Relaxed structures: In5Al3P5As3

In In5Al3P5As3, every In atom was replaced by B or Ga. Each began in the structure of In5Al3P5As3, and the atoms and the lattice relaxed within its symmetry.

In5Al3P5As3 (P3m1), relaxed in r2SCAN (our DFT code):
{"group": "P3m1", "cell": {"a": 4.102, "c": 27.071}, "sites": [["Al", "1a", 0, 0, 0.1283], ["Al", "1c", "2/3", "1/3", 0.2421], ["Al", "1c", "2/3", "1/3", 0.7516], ["As", "1a", 0, 0, 0.7231], ["As", "1c", "2/3", "1/3", 0.3327], ["As", "1c", "2/3", "1/3", 0.8423], ["In", "1a", 0, 0, 0.3703], ["In", "1a", 0, 0, 0.6253], ["In", "1a", 0, 0, 0.8799], ["In", "1c", "2/3", "1/3", 0.0074], ["In", "1c", "2/3", "1/3", 0.4976], ["P", "1a", 0, 0, 0.2164], ["P", "1a", 0, 0, 0.4645], ["P", "1a", 0, 0, 0.9741], ["P", "1c", "2/3", "1/3", 0.1024], ["P", "1c", "2/3", "1/3", 0.592]]}

In5Al3P5As3 (P3m1), relaxed in PBEsol (our DFT code):
{"group": "P3m1", "cell": {"a": 4.089, "c": 26.95}, "sites": [["Al", "1a", 0, 0, 0.128], ["Al", "1c", "2/3", "1/3", 0.2417], ["Al", "1c", "2/3", "1/3", 0.7515], ["As", "1a", 0, 0, 0.7229], ["As", "1c", "2/3", "1/3", 0.3327], ["As", "1c", "2/3", "1/3", 0.8425], ["In", "1a", 0, 0, 0.3705], ["In", "1a", 0, 0, 0.625], ["In", "1a", 0, 0, 0.8803], ["In", "1c", "2/3", "1/3", 0.0075], ["In", "1c", "2/3", "1/3", 0.4975], ["P", "1a", 0, 0, 0.2164], ["P", "1a", 0, 0, 0.4646], ["P", "1a", 0, 0, 0.9744], ["P", "1c", "2/3", "1/3", 0.1025], ["P", "1c", "2/3", "1/3", 0.5919]]}

In5Al3P5As3 (P3m1), relaxed in LDA (VASP):
{"group": "P3m1", "cell": {"a": 4.061, "c": 26.769}, "sites": [["Al", "1a", 0, 0, 0.1279], ["Al", "1c", "2/3", "1/3", 0.2419], ["Al", "1c", "2/3", "1/3", 0.7514], ["As", "1a", 0, 0, 0.7227], ["As", "1c", "2/3", "1/3", 0.3331], ["As", "1c", "2/3", "1/3", 0.8425], ["In", "1a", 0, 0, 0.3707], ["In", "1a", 0, 0, 0.625], ["In", "1a", 0, 0, 0.8802], ["In", "1c", "2/3", "1/3", 0.0073], ["In", "1c", "2/3", "1/3", 0.4977], ["P", "1a", 0, 0, 0.2165], ["P", "1a", 0, 0, 0.4647], ["P", "1a", 0, 0, 0.9742], ["P", "1c", "2/3", "1/3", 0.1022], ["P", "1c", "2/3", "1/3", 0.592]]}

In5Al3P5As3 (P3m1), relaxed in GAM (VASP):
{"group": "P3m1", "cell": {"a": 4.144, "c": 27.36}, "sites": [["Al", "1a", 0, 0, 0.1289], ["Al", "1c", "2/3", "1/3", 0.2412], ["Al", "1c", "2/3", "1/3", 0.7519], ["As", "1a", 0, 0, 0.7226], ["As", "1c", "2/3", "1/3", 0.3321], ["As", "1c", "2/3", "1/3", 0.8431], ["In", "1a", 0, 0, 0.3703], ["In", "1a", 0, 0, 0.6234], ["In", "1a", 0, 0, 0.8816], ["In", "1c", "2/3", "1/3", 0.0083], ["In", "1c", "2/3", "1/3", 0.4967], ["P", "1a", 0, 0, 0.216], ["P", "1a", 0, 0, 0.4642], ["P", "1a", 0, 0, 0.9756], ["P", "1c", "2/3", "1/3", 0.1031], ["P", "1c", "2/3", "1/3", 0.5909]]}

B5Al3P5As3 (P3m1), relaxed in PBEsol (our DFT code):
{"group": "P3m1", "cell": {"a": 3.455, "c": 23.743}, "sites": [["Al", "1a", 0, 0, 0.1186], ["Al", "1c", "2/3", "1/3", 0.2605], ["Al", "1c", "2/3", "1/3", 0.7494], ["As", "1a", 0, 0, 0.6996], ["As", "1c", "2/3", "1/3", 0.3645], ["As", "1c", "2/3", "1/3", 0.853], ["B", "1a", 0, 0, 0.3938], ["B", "1a", 0, 0, 0.6121], ["B", "1a", 0, 0, 0.8822], ["B", "1c", "2/3", "1/3", 0.5033], ["B", "1c", "2/3", "1/3", 0.9917], ["P", "1a", 0, 0, 0.2167], ["P", "1a", 0, 0, 0.4771], ["P", "1a", 0, 0, 0.9656], ["P", "1c", "2/3", "1/3", 0.0747], ["P", "1c", "2/3", "1/3", 0.587]]}

B5Al3P5As3 (P3m1), relaxed in GAM (VASP):
{"group": "P3m1", "cell": {"a": 3.471, "c": 23.757}, "sites": [["Al", "1a", 0, 0, 0.1184], ["Al", "1c", "2/3", "1/3", 0.2585], ["Al", "1c", "2/3", "1/3", 0.7487], ["As", "1a", 0, 0, 0.7001], ["As", "1c", "2/3", "1/3", 0.3637], ["As", "1c", "2/3", "1/3", 0.8536], ["B", "1a", 0, 0, 0.3931], ["B", "1a", 0, 0, 0.6124], ["B", "1a", 0, 0, 0.8831], ["B", "1c", "2/3", "1/3", 0.5031], ["B", "1c", "2/3", "1/3", 0.993], ["P", "1a", 0, 0, 0.2164], ["P", "1a", 0, 0, 0.4765], ["P", "1a", 0, 0, 0.9665], ["P", "1c", "2/3", "1/3", 0.076], ["P", "1c", "2/3", "1/3", 0.5869]]}

Ga5Al3P5As3 (P3m1), relaxed in r2SCAN (our DFT code):
{"group": "P3m1", "cell": {"a": 3.905, "c": 25.75}, "sites": [["Al", "1a", 0, 0, 0.1246], ["Al", "1c", "2/3", "1/3", 0.2471], ["Al", "1c", "2/3", "1/3", 0.7502], ["As", "1a", 0, 0, 0.7167], ["As", "1c", "2/3", "1/3", 0.3427], ["As", "1c", "2/3", "1/3", 0.8458], ["Ga", "1a", 0, 0, 0.3769], ["Ga", "1a", 0, 0, 0.6212], ["Ga", "1a", 0, 0, 0.88], ["Ga", "1c", "2/3", "1/3", 0.0022], ["Ga", "1c", "2/3", "1/3", 0.499], ["P", "1a", 0, 0, 0.2171], ["P", "1a", 0, 0, 0.4689], ["P", "1a", 0, 0, 0.972], ["P", "1c", "2/3", "1/3", 0.0945], ["P", "1c", "2/3", "1/3", 0.5913]]}

Ga5Al3P5As3 (P3m1), relaxed in PBEsol (our DFT code):
{"group": "P3m1", "cell": {"a": 3.898, "c": 25.694}, "sites": [["Al", "1a", 0, 0, 0.1245], ["Al", "1c", "2/3", "1/3", 0.247], ["Al", "1c", "2/3", "1/3", 0.7503], ["As", "1a", 0, 0, 0.7164], ["As", "1c", "2/3", "1/3", 0.3428], ["As", "1c", "2/3", "1/3", 0.846], ["Ga", "1a", 0, 0, 0.377], ["Ga", "1a", 0, 0, 0.6209], ["Ga", "1a", 0, 0, 0.8803], ["Ga", "1c", "2/3", "1/3", 0.0022], ["Ga", "1c", "2/3", "1/3", 0.4989], ["P", "1a", 0, 0, 0.2171], ["P", "1a", 0, 0, 0.4689], ["P", "1a", 0, 0, 0.9722], ["P", "1c", "2/3", "1/3", 0.0945], ["P", "1c", "2/3", "1/3", 0.5911]]}

Ga5Al3P5As3 (P3m1), relaxed in LDA (VASP):
{"group": "P3m1", "cell": {"a": 3.871, "c": 25.53}, "sites": [["Al", "1a", 0, 0, 0.1244], ["Al", "1c", "2/3", "1/3", 0.2472], ["Al", "1c", "2/3", "1/3", 0.7503], ["As", "1a", 0, 0, 0.7161], ["As", "1c", "2/3", "1/3", 0.3431], ["As", "1c", "2/3", "1/3", 0.8461], ["Ga", "1a", 0, 0, 0.3773], ["Ga", "1a", 0, 0, 0.6208], ["Ga", "1a", 0, 0, 0.8803], ["Ga", "1c", "2/3", "1/3", 0.002], ["Ga", "1c", "2/3", "1/3", 0.4989], ["P", "1a", 0, 0, 0.2171], ["P", "1a", 0, 0, 0.4691], ["P", "1a", 0, 0, 0.9721], ["P", "1c", "2/3", "1/3", 0.0942], ["P", "1c", "2/3", "1/3", 0.5911]]}

Ga5Al3P5As3 (P3m1), relaxed in GAM (VASP):
{"group": "P3m1", "cell": {"a": 3.952, "c": 26.066}, "sites": [["Al", "1a", 0, 0, 0.125], ["Al", "1c", "2/3", "1/3", 0.2449], ["Al", "1c", "2/3", "1/3", 0.7509], ["As", "1a", 0, 0, 0.7173], ["As", "1c", "2/3", "1/3", 0.3406], ["As", "1c", "2/3", "1/3", 0.8467], ["Ga", "1a", 0, 0, 0.3757], ["Ga", "1a", 0, 0, 0.6205], ["Ga", "1a", 0, 0, 0.8819], ["Ga", "1c", "2/3", "1/3", 0.004], ["Ga", "1c", "2/3", "1/3", 0.4982], ["P", "1a", 0, 0, 0.2163], ["P", "1a", 0, 0, 0.4678], ["P", "1a", 0, 0, 0.9738], ["P", "1c", "2/3", "1/3", 0.0961], ["P", "1c", "2/3", "1/3", 0.5905]]}

Ga5Al3P5As3 (P3m1), held on the lattice of In5Al3P5As3, relaxed in r2SCAN (our DFT code) (doubtful: two programs disagree under PBEsol):
{"group": "P3m1", "cell": {"a": 4.102, "c": 27.072}, "sites": [["Al", "1a", 0, 0, 0.1246], ["Al", "1c", "2/3", "1/3", 0.2467], ["Al", "1c", "2/3", "1/3", 0.7502], ["As", "1a", 0, 0, 0.7174], ["As", "1c", "2/3", "1/3", 0.3427], ["As", "1c", "2/3", "1/3", 0.8463], ["Ga", "1a", 0, 0, 0.3763], ["Ga", "1a", 0, 0, 0.6212], ["Ga", "1a", 0, 0, 0.88], ["Ga", "1c", "2/3", "1/3", 0.0025], ["Ga", "1c", "2/3", "1/3", 0.4987], ["P", "1a", 0, 0, 0.2169], ["P", "1a", 0, 0, 0.4684], ["P", "1a", 0, 0, 0.9721], ["P", "1c", "2/3", "1/3", 0.0948], ["P", "1c", "2/3", "1/3", 0.591]]}

Ga5Al3P5As3 (P3m1), held on the lattice of In5Al3P5As3, relaxed in PBEsol (our DFT code) (doubtful: two programs disagree under PBEsol):
{"group": "P3m1", "cell": {"a": 4.089, "c": 26.95}, "sites": [["Al", "1a", 0, 0, 0.1245], ["Al", "1c", "2/3", "1/3", 0.2466], ["Al", "1c", "2/3", "1/3", 0.7502], ["As", "1a", 0, 0, 0.7171], ["As", "1c", "2/3", "1/3", 0.3428], ["As", "1c", "2/3", "1/3", 0.8465], ["Ga", "1a", 0, 0, 0.3765], ["Ga", "1a", 0, 0, 0.621], ["Ga", "1a", 0, 0, 0.8802], ["Ga", "1c", "2/3", "1/3", 0.0025], ["Ga", "1c", "2/3", "1/3", 0.4986], ["P", "1a", 0, 0, 0.2168], ["P", "1a", 0, 0, 0.4685], ["P", "1a", 0, 0, 0.9723], ["P", "1c", "2/3", "1/3", 0.0948], ["P", "1c", "2/3", "1/3", 0.5909]]}

Ga5Al3P5As3 (P3m1), held on the lattice of In5Al3P5As3, relaxed in GAM (VASP):
{"group": "P3m1", "cell": {"a": 4.144, "c": 27.359}, "sites": [["Al", "1a", 0, 0, 0.1254], ["Al", "1c", "2/3", "1/3", 0.2447], ["Al", "1c", "2/3", "1/3", 0.7507], ["As", "1a", 0, 0, 0.7177], ["As", "1c", "2/3", "1/3", 0.3411], ["As", "1c", "2/3", "1/3", 0.8474], ["Ga", "1a", 0, 0, 0.3756], ["Ga", "1a", 0, 0, 0.6196], ["Ga", "1a", 0, 0, 0.8821], ["Ga", "1c", "2/3", "1/3", 0.0043], ["Ga", "1c", "2/3", "1/3", 0.4976], ["P", "1a", 0, 0, 0.216], ["P", "1a", 0, 0, 0.4675], ["P", "1a", 0, 0, 0.9741], ["P", "1c", "2/3", "1/3", 0.0965], ["P", "1c", "2/3", "1/3", 0.5897]]}
